Relaxed structures: AuCuSn2

In AuCuSn2, one Au atom in 6 (site 1 of 2) was replaced by Pd, In or Pt. All runs used one cell of 24 atoms, in which the atoms and the lattice relaxed.

AuCuSn2 (P-1), relaxed in r2SCAN:
{"group": "P-1", "cell": {"a": 4.266, "b": 5.267, "c": 11.282, "alpha": 90.02, "beta": 100.63, "gamma": 90.03}, "sites": [["Au", "1d", 0.5, 0, 0], ["Au", "2i", 0.1695, 0.4993, 0.3378], ["Cu", "1e", 0.5, 0.5, 0], ["Cu", "2i", 0.1651, 0.9985, 0.3301], ["Sn", "2i", 0.0536, 0.7323, 0.1099], ["Sn", "2i", 0.2791, 0.2221, 0.5561], ["Sn", "2i", 0.3863, 0.7611, 0.7761]]}

AuCuSn2 (P-1), relaxed in PBEsol:
{"group": "P-1", "cell": {"a": 4.245, "b": 5.23, "c": 11.22, "alpha": 90.04, "beta": 100.63, "gamma": 90.03}, "sites": [["Au", "1d", 0.5, 0, 0], ["Au", "2i", 0.1694, 0.4996, 0.3381], ["Cu", "1e", 0.5, 0.5, 0], ["Cu", "2i", 0.1648, 0.9989, 0.3298], ["Sn", "2i", 0.0537, 0.7333, 0.1101], ["Sn", "2i", 0.2792, 0.222, 0.5562], ["Sn", "2i", 0.3866, 0.76, 0.7761]]}

Pd substituting for Au (site 1 of 2) in AuCuSn2 (P-1), 1 in 6, relaxed in r2SCAN:
24
Lattice="0.0022 -4.2395 5.2697 0.0091 -4.2415 -5.2711 11.0033 2.1055 -0.0071" pbc="T T T"
Sn 9.741 -2.138 -3.832
Au 3.722 -4.247 -2.645
Cu 0.014 -2.127 -2.639
Pd 7.303 -2.129 -2.637
Sn 1.214 -4.236 -1.393
Sn 8.51 -4.184 -1.299
Sn 8.5 -0.07 -1.297
Sn 4.899 -6.366 -1.17
Sn 4.957 -2.126 -1.209
Cu 7.412 -6.368 -0.01
Au 10.972 -4.272 -0.012
Cu 3.667 -4.228 -0.013
Cu 7.351 -2.131 0.024
Cu 3.666 -0.024 -0.014
Au 10.964 0.002 -0.01
Sn 2.468 -6.372 1.235
Sn 6.16 -4.309 1.207
Sn 2.463 -2.126 1.236
Sn 6.156 0.05 1.206
Sn 9.796 -2.137 1.409
Au 3.716 -4.249 2.624
Cu 0.017 -2.113 2.631
Au 7.291 -2.126 2.641
Sn 1.211 -4.239 3.866

Pd substituting for Au (site 1 of 2) in AuCuSn2 (P-1), 1 in 6, relaxed in PBEsol:
24
Lattice="0.0001 -4.2183 5.233 0.0073 -4.2201 -5.2343 10.9464 2.1 -0.0075" pbc="T T T"
Sn 9.688 -2.121 -3.807
Au 3.702 -4.223 -2.625
Cu 0.013 -2.116 -2.62
Pd 7.261 -2.115 -2.62
Sn 1.207 -4.217 -1.378
Sn 8.465 -4.162 -1.299
Sn 8.457 -0.066 -1.295
Sn 4.869 -6.331 -1.16
Sn 4.931 -2.114 -1.2
Cu 7.376 -6.333 -0.012
Cu 3.644 -4.204 -0.011
Au 10.911 -4.248 -0.012
Cu 7.317 -2.117 0.021
Cu 3.643 -0.023 -0.012
Au 10.905 0.009 -0.01
Sn 2.45 -6.336 1.232
Sn 6.127 -4.285 1.197
Sn 2.447 -2.112 1.234
Sn 6.123 0.053 1.196
Sn 9.741 -2.121 1.397
Au 3.701 -4.225 2.607
Cu 0.015 -2.104 2.613
Au 7.245 -2.113 2.62
Sn 1.207 -4.219 3.84

In substituting for Au (site 1 of 2) in AuCuSn2 (P-1), 1 in 6, relaxed in r2SCAN:
24
Lattice="0.0081 -4.3141 5.2731 -0.0101 -4.3139 -5.2728 11.1946 2.1598 0.0191" pbc="T T T"
Sn 10.077 -2.151 -3.874
Au 3.747 -4.328 -2.64
In 7.393 -2.16 -2.626
Sn 1.221 -4.315 -1.397
Sn 4.952 -6.469 -1.175
Sn 8.733 -4.41 -1.158
Sn 8.74 0.097 -1.165
Sn 4.816 -2.155 -1.108
Au 0.046 -6.462 0.011
Cu 7.434 -6.474 0.036
Cu 3.669 -4.339 -0.004
Au 0.045 -2.164 0.012
Cu 7.532 -2.151 -0.018
Cu 3.655 0.027 -0.004
Sn 6.181 -4.213 1.093
Sn 6.168 -0.1 1.095
Sn 2.528 -6.464 1.267
Sn 2.522 -2.16 1.261
Sn 9.988 -2.155 1.42
Cu 0.032 -6.453 2.65
Au 3.778 -4.296 2.632
Au 7.43 -2.155 2.639
Cu 0.006 -2.175 2.653
Sn 1.238 -4.312 3.866

In substituting for Au (site 1 of 2) in AuCuSn2 (P-1), 1 in 6, relaxed in PBEsol:
24
Lattice="0.0084 -4.2877 5.2309 -0.0158 -4.2878 -5.2309 11.1509 2.1536 0.0255" pbc="T T T"
Sn 10.01 -2.134 -3.837
Au 3.747 -4.297 -2.614
Cu 0.016 -2.134 -2.603
In 7.33 -2.14 -2.6
Sn 1.223 -4.293 -1.388
Sn 4.937 -6.426 -1.16
Sn 8.705 -4.374 -1.163
Sn 8.715 0.094 -1.17
Sn 4.786 -2.137 -1.095
Au 0.046 -6.425 0.011
Cu 7.416 -6.43 0.04
Cu 3.638 -4.312 0.002
Au 0.047 -2.155 0.011
Cu 7.521 -2.135 -0.014
Cu 3.631 0.036 0.002
Sn 6.15 -4.176 1.083
Sn 6.145 -0.099 1.085
Sn 2.507 -6.421 1.277
Sn 2.501 -2.139 1.274
Sn 9.945 -2.137 1.412
Au 3.771 -4.263 2.617
Au 7.398 -2.138 2.623
Cu 11.153 -0.004 2.655
Sn 1.237 -4.289 3.835

Pt substituting for Au (site 1 of 2) in AuCuSn2 (P-1), 1 in 6, relaxed in r2SCAN:
24
Lattice="0.0016 -4.2444 5.2658 0.0083 -4.2462 -5.2672 11.013 2.1099 -0.0071" pbc="T T T"
Sn 9.778 -2.137 -3.807
Au 3.708 -4.259 -2.647
Pt 7.325 -2.129 -2.637
Sn 1.206 -4.243 -1.393
Sn 8.515 -4.192 -1.3
Sn 8.499 -0.063 -1.295
Sn 4.897 -6.373 -1.173
Sn 4.962 -2.13 -1.248
Cu 7.42 -6.373 -0.015
Au 10.976 -4.267 -0.008
Cu 3.679 -4.229 -0.018
Cu 7.352 -2.133 0.03
Cu 3.68 -0.028 -0.016
Au 10.962 -0.002 -0.011
Sn 2.472 -6.376 1.23
Sn 6.164 -4.319 1.216
Sn 2.454 -2.132 1.232
Sn 6.159 0.058 1.216
Sn 9.8 -2.137 1.418
Cu 0.026 -6.362 2.632
Au 3.712 -4.248 2.618
Cu 0.023 -2.126 2.631
Au 7.289 -2.127 2.639
Sn 1.215 -4.241 3.87

Pt substituting for Au (site 1 of 2) in AuCuSn2 (P-1), 1 in 6, relaxed in PBEsol:
24
Lattice="0.0007 -4.2235 5.2291 0.0077 -4.2258 -5.2308 10.9581 2.1016 -0.0073" pbc="T T T"
Sn 9.728 -2.124 -3.787
Au 3.691 -4.237 -2.627
Pt 7.282 -2.119 -2.621
Sn 1.201 -4.222 -1.378
Sn 8.475 -4.177 -1.297
Sn 8.462 -0.058 -1.292
Sn 4.871 -6.34 -1.162
Sn 4.933 -2.119 -1.23
Cu 7.387 -6.342 -0.016
Cu 3.655 -4.208 -0.016
Au 10.921 -4.246 -0.009
Cu 7.321 -2.121 0.025
Cu 3.657 -0.027 -0.014
Au 10.909 0.002 -0.011
Sn 2.456 -6.343 1.228
Sn 6.131 -4.293 1.201
Sn 2.442 -2.121 1.228
Sn 6.125 0.055 1.203
Sn 9.749 -2.124 1.405
Cu 0.023 -6.332 2.613
Au 3.698 -4.225 2.602
Cu 0.021 -2.114 2.613
Au 7.246 -2.116 2.617
Sn 1.212 -4.221 3.845
